Relaxed structures: Sc6Ru5Fe

One point defect at a time was put into Sc6Ru5Fe: Sc-on-Ru antisite (site 2 of 3); Fe-on-Ru antisite (site 3 of 3). The perfect cell has 24 atoms. Its lattice was held, and the atoms relaxed.

Sc6Ru5Fe (Immm), spin-polarized, relaxed in PBEsol:
{"group": "Immm", "cell": {"a": 4.472, "b": 6.335, "c": 13.422}, "sites": [["Fe", "2b", 0, 0.5, 0.5], ["Ru", "2c", 0, 0, 0.5], ["Ru", "4i", 0, 0, 0.1625], ["Ru", "4j", 0, 0.5, 0.1671], ["Sc", "4g", 0, 0.2536, 0], ["Sc", "8l", 0, 0.2479, 0.3319]]}

A neutral Sc-on-Ru antisite (site 2 of 3) in Sc6Ru5Fe (Immm), 24-atom cell, spin-polarized, relaxed in PBEsol:
24
Lattice="-2.236 3.1674 6.7111 2.236 -3.1674 6.7111 4.4713 6.3343 0" pbc="T T T"
Sc 2.355 1.642 2.215
Sc 2.116 4.692 2.215
Sc 0 0 2.283
Ru 2.168 0.009 4.396
Ru 2.304 6.325 4.396
Ru 2.236 3.167 4.484
Sc 0.003 1.69 4.619
Sc 4.469 4.645 4.619
Sc 2.246 -1.532 6.613
Sc 2.226 7.867 6.613
Ru 0 0 6.711
Sc 2.249 1.61 6.688
Sc 2.222 4.724 6.688
Fe -0.071 3.182 6.793
Fe 4.543 3.153 6.793
Ru 2.238 -0.116 8.944
Sc 0.125 1.524 8.923
Ru 2.236 3.167 8.925
Sc 4.346 4.81 8.923
Ru 2.234 6.451 8.944
Ru 0 0 11.183
Sc 2.24 1.593 11.204
Sc 2.231 4.741 11.204
Ru 2.236 3.167 13.403

A neutral Sc-on-Ru antisite (site 2 of 3) in Sc6Ru5Fe (Immm), 24-atom cell, spin-polarized, relaxed in r2SCAN (doubtful):
24
Lattice="-2.2785 3.1822 6.8099 2.2785 -3.1822 6.8099 4.557 6.3644 0" pbc="T T T"
Sc 0 0 2.29
Sc 2.401 1.681 2.309
Sc 2.156 4.684 2.309
Ru 2.223 0.004 4.459
Ru 2.334 6.36 4.459
Sc 0.018 1.66 4.628
Ru 2.278 3.182 4.607
Sc 4.539 4.704 4.628
Sc 2.278 -1.481 6.685
Sc 2.279 7.846 6.685
Ru 0 0 6.813
Sc 2.278 1.562 6.788
Sc 2.279 4.802 6.788
Fe 4.569 3.148 6.865
Fe -0.012 3.216 6.865
Ru 2.278 3.182 9.007
Ru 2.275 -0.127 9.083
Sc 0.12 1.499 9.116
Sc 4.437 4.865 9.116
Ru 2.282 6.491 9.083
Sc 2.29 1.632 11.33
Sc 2.267 4.732 11.33
Ru 0 0 11.401
Ru 2.278 3.182 13.601

A neutral Fe-on-Ru antisite (site 3 of 3) in Sc6Ru5Fe (Immm), 24-atom cell, spin-polarized, relaxed in PBEsol:
24
Lattice="-2.236 3.1674 6.7111 2.236 -3.1674 6.7111 4.4713 6.3343 0" pbc="T T T"
Sc 2.236 1.588 2.244
Sc 2.236 4.736 2.24
Ru 4.447 6.335 2.216
Ru 2.236 0 4.469
Sc 0.014 1.583 4.46
Ru 2.236 3.199 4.519
Sc 4.487 4.752 4.461
Fe 2.236 6.334 4.483
Sc 2.241 -1.568 6.713
Sc 2.231 1.568 6.713
Fe 0 3.167 6.706
Fe 4.471 3.167 6.71
Sc 2.231 4.751 6.726
Ru 0.024 6.339 6.687
Ru 4.447 6.33 6.687
Sc 2.24 7.918 6.726
Ru 2.236 0 8.946
Ru 2.26 3.166 8.927
Sc -0.001 1.579 8.956
Sc 4.471 4.765 8.951
Ru 2.236 6.334 8.954
Sc 2.221 1.584 11.171
Sc 2.22 4.749 11.172
Ru 4.471 6.302 11.23

A neutral Fe-on-Ru antisite (site 3 of 3) in Sc6Ru5Fe (Immm), 24-atom cell, spin-polarized, relaxed in r2SCAN (doubtful):
24
Lattice="-2.2785 3.1822 6.8099 2.2785 -3.1822 6.8099 4.557 6.3644 0" pbc="T T T"
Ru 4.527 6.365 2.239
Sc 2.279 1.608 2.306
Sc 2.273 4.728 2.273
Ru 2.278 0 4.531
Sc 0.05 1.592 4.487
Sc 4.6 4.788 4.493
Ru 2.279 3.254 4.599
Fe 2.278 6.364 4.554
Sc 2.275 -1.551 6.811
Sc 2.282 1.551 6.811
Fe 0 3.182 6.796
Fe 4.557 3.182 6.796
Ru 0.027 6.351 6.786
Ru 4.53 6.378 6.786
Sc 2.275 4.811 6.869
Sc 2.282 7.918 6.869
Ru 2.308 3.181 9.049
Ru 2.278 0 9.078
Sc 0 1.574 9.116
Sc 4.563 4.819 9.083
Ru 2.278 6.364 9.099
Sc 2.228 1.59 11.297
Sc 2.236 4.759 11.303
Ru 4.556 6.292 11.409
